Relaxed structures: BaNiO2

In BaNiO2, one Ni atom in 8 was replaced by Si or Se. All runs used one cell of 32 atoms, in which the atoms and the lattice relaxed.

BaNiO2 (Cmcm), relaxed in HSE12s:
{"group": "Cmcm", "cell": {"a": 5.764, "b": 9.091, "c": 4.776}, "sites": [["Ba", "4c", 0, 0.3469, 0.75], ["Ni", "4a", 0, 0, 0], ["O", "8g", 0.2166, 0.0787, 0.75]]}

Si substituting for Ni in BaNiO2 (Cmcm), 1 in 8, spin-polarized, relaxed in HSE06:
{"group": "C2/m", "cell": {"a": 9.439, "b": 11.541, "c": 10.379, "beta": 116.86}, "sites": [["Ba", "4i", 0.0391, 0.5, 0.3424], ["Ba", "4i", 0.0591, 0, 0.3554], ["Ba", "8j", 0.2014, 0.2546, 0.1548], ["Ni", "2b", 0, 0.5, 0], ["Ni", "4f", 0.25, 0.25, 0.5], ["Ni", "4h", 0, 0.251, 0.5], ["Ni", "4i", 0.2453, 0, 0.0084], ["O", "8j", 0.0492, 0.1055, 0.9084], ["O", "8j", 0.077, 0.3874, 0.9147], ["O", "8j", 0.1649, 0.1424, 0.5818], ["O", "8j", 0.1651, 0.3593, 0.5795], ["Si", "2a", 0, 0, 0]]}

Si substituting for Ni in BaNiO2 (Cmcm), 1 in 8, spin-polarized, relaxed in PBEsol:
{"group": "C2/m", "cell": {"a": 9.298, "b": 11.313, "c": 10.362, "beta": 116.51}, "sites": [["Ba", "4i", 0.0436, 0.5, 0.3438], ["Ba", "4i", 0.0537, 0, 0.3512], ["Ba", "8j", 0.2054, 0.2547, 0.1552], ["Ni", "2b", 0, 0.5, 0], ["Ni", "4f", 0.25, 0.25, 0.5], ["Ni", "4h", 0, 0.2504, 0.5], ["Ni", "4i", 0.247, 0, 0.0112], ["O", "8j", 0.0526, 0.1089, 0.9082], ["O", "8j", 0.0775, 0.3869, 0.9131], ["O", "8j", 0.1661, 0.3603, 0.5821], ["O", "8j", 0.1662, 0.14, 0.5834], ["Si", "2a", 0, 0, 0]]}

Si substituting for Ni in BaNiO2 (Cmcm), 1 in 8, spin-polarized, relaxed in r2SCAN:
{"group": "C2/m", "cell": {"a": 9.35, "b": 11.469, "c": 10.437, "beta": 116.35}, "sites": [["Ba", "4i", 0.0434, 0.5, 0.3436], ["Ba", "4i", 0.0548, 0, 0.3516], ["Ba", "8j", 0.205, 0.2544, 0.1554], ["Ni", "2b", 0, 0.5, 0], ["Ni", "4f", 0.25, 0.25, 0.5], ["Ni", "4h", 0, 0.2504, 0.5], ["Ni", "4i", 0.2471, 0, 0.0111], ["O", "8j", 0.0525, 0.1071, 0.9094], ["O", "8j", 0.0768, 0.3873, 0.9138], ["O", "8j", 0.1653, 0.3595, 0.5808], ["O", "8j", 0.1655, 0.1409, 0.5823], ["Si", "2a", 0, 0, 0]]}

Si substituting for Ni in BaNiO2 (Cmcm), 1 in 8, spin-polarized, relaxed in r2SCAN+rVV10:
{"group": "C2/m", "cell": {"a": 9.294, "b": 11.399, "c": 10.394, "beta": 116.26}, "sites": [["Ba", "4i", 0.0444, 0.5, 0.344], ["Ba", "4i", 0.054, 0, 0.351], ["Ba", "8j", 0.2064, 0.2545, 0.1553], ["Ni", "2b", 0, 0.5, 0], ["Ni", "4f", 0.25, 0.25, 0.5], ["Ni", "4h", 0, 0.2503, 0.5], ["Ni", "4i", 0.2476, 0, 0.0117], ["O", "8j", 0.0532, 0.1078, 0.9092], ["O", "8j", 0.0759, 0.3867, 0.9126], ["O", "8j", 0.1657, 0.3599, 0.5819], ["O", "8j", 0.1658, 0.1402, 0.583], ["Si", "2a", 0, 0, 0]]}

Si substituting for Ni in BaNiO2 (Cmcm), 1 in 8, spin-polarized, relaxed in HSE12s:
{"group": "C2/m", "cell": {"a": 9.438, "b": 11.582, "c": 10.335, "beta": 117.0}, "sites": [["Ba", "4i", 0.038, 0.5, 0.3426], ["Ba", "4i", 0.0607, 0, 0.3571], ["Ba", "8j", 0.2005, 0.2534, 0.1539], ["Ni", "2b", 0, 0.5, 0], ["Ni", "4f", 0.25, 0.25, 0.5], ["Ni", "4h", 0, 0.2511, 0.5], ["Ni", "4i", 0.2461, 0, 0.0092], ["O", "8j", 0.0501, 0.1044, 0.9095], ["O", "8j", 0.0769, 0.3869, 0.9143], ["O", "8j", 0.1648, 0.1425, 0.5831], ["O", "8j", 0.165, 0.3594, 0.5797], ["Si", "2a", 0, 0, 0]]}

Se substituting for Ni in BaNiO2 (Cmcm), 1 in 8, relaxed in HSE06:
{"group": "C2/m", "cell": {"a": 9.752, "b": 11.562, "c": 10.311, "beta": 117.78}, "sites": [["Ba", "4i", 0.0448, 0.5, 0.3454], ["Ba", "4i", 0.0562, 0, 0.3482], ["Ba", "8j", 0.2066, 0.2535, 0.1566], ["Ni", "2b", 0, 0.5, 0], ["Ni", "4f", 0.25, 0.25, 0.5], ["Ni", "4h", 0, 0.2499, 0.5], ["Ni", "4i", 0.2433, 0.5, 0.0025], ["O", "8j", 0.0833, 0.3923, 0.9207], ["O", "8j", 0.1002, 0.1159, 0.9138], ["O", "8j", 0.1625, 0.1422, 0.5758], ["O", "8j", 0.1625, 0.358, 0.5762], ["Se", "2a", 0, 0, 0]]}

Se substituting for Ni in BaNiO2 (Cmcm), 1 in 8, relaxed in PBEsol:
{"group": "C2/m", "cell": {"a": 9.573, "b": 11.328, "c": 10.333, "beta": 117.44}, "sites": [["Ba", "4i", 0.0462, 0.5, 0.3447], ["Ba", "4i", 0.0511, 0, 0.3469], ["Ba", "8j", 0.2049, 0.2516, 0.1574], ["Ni", "2b", 0, 0.5, 0], ["Ni", "4f", 0.25, 0.25, 0.5], ["Ni", "4h", 0, 0.25, 0.5], ["Ni", "4i", 0.2472, 0.5, 0.005], ["O", "8j", 0.085, 0.3912, 0.9207], ["O", "8j", 0.0978, 0.1209, 0.9079], ["O", "8j", 0.1641, 0.36, 0.5788], ["O", "8j", 0.1645, 0.1403, 0.5792], ["Se", "2a", 0, 0, 0]]}

Se substituting for Ni in BaNiO2 (Cmcm), 1 in 8, relaxed in r2SCAN:
{"group": "C2/m", "cell": {"a": 9.64, "b": 11.477, "c": 10.416, "beta": 117.45}, "sites": [["Ba", "4i", 0.0463, 0.5, 0.3447], ["Ba", "4i", 0.0511, 0, 0.3472], ["Ba", "8j", 0.2045, 0.2516, 0.1573], ["Ni", "2b", 0, 0.5, 0], ["Ni", "4f", 0.25, 0.25, 0.5], ["Ni", "4h", 0, 0.2501, 0.5], ["Ni", "4i", 0.2458, 0.5, 0.0054], ["O", "8j", 0.0845, 0.3917, 0.9212], ["O", "8j", 0.0987, 0.1189, 0.9096], ["O", "8j", 0.1635, 0.3591, 0.5775], ["O", "8j", 0.1638, 0.1412, 0.5779], ["Se", "2a", 0, 0, 0]]}

Se substituting for Ni in BaNiO2 (Cmcm), 1 in 8, relaxed in r2SCAN+rVV10:
{"group": "C2/m", "cell": {"a": 9.565, "b": 11.4, "c": 10.384, "beta": 117.37}, "sites": [["Ba", "4i", 0.0463, 0.5, 0.3444], ["Ba", "4i", 0.0505, 0, 0.3473], ["Ba", "8j", 0.2035, 0.251, 0.1573], ["Ni", "2b", 0, 0.5, 0], ["Ni", "4f", 0.25, 0.25, 0.5], ["Ni", "4h", 0, 0.2502, 0.5], ["Ni", "4i", 0.2466, 0.5, 0.006], ["O", "8j", 0.0847, 0.3911, 0.9208], ["O", "8j", 0.0972, 0.1199, 0.908], ["O", "8j", 0.1641, 0.3599, 0.5785], ["O", "8j", 0.1645, 0.1406, 0.5792], ["Se", "2a", 0, 0, 0]]}

Se substituting for Ni in BaNiO2 (Cmcm), 1 in 8, relaxed in HSE12s:
{"group": "C2/m", "cell": {"a": 9.727, "b": 11.577, "c": 10.255, "beta": 117.8}, "sites": [["Ba", "4i", 0.0442, 0.5, 0.346], ["Ba", "4i", 0.0581, 0, 0.3496], ["Ba", "8j", 0.2061, 0.2533, 0.1558], ["Ni", "2b", 0, 0.5, 0], ["Ni", "4f", 0.25, 0.25, 0.5], ["Ni", "4h", 0, 0.2499, 0.5], ["Ni", "4i", 0.2428, 0.5, 0.002], ["O", "8j", 0.0828, 0.3925, 0.9204], ["O", "8j", 0.0999, 0.1148, 0.9143], ["O", "8j", 0.1623, 0.3578, 0.576], ["O", "8j", 0.1624, 0.1425, 0.5758], ["Se", "2a", 0, 0, 0]]}
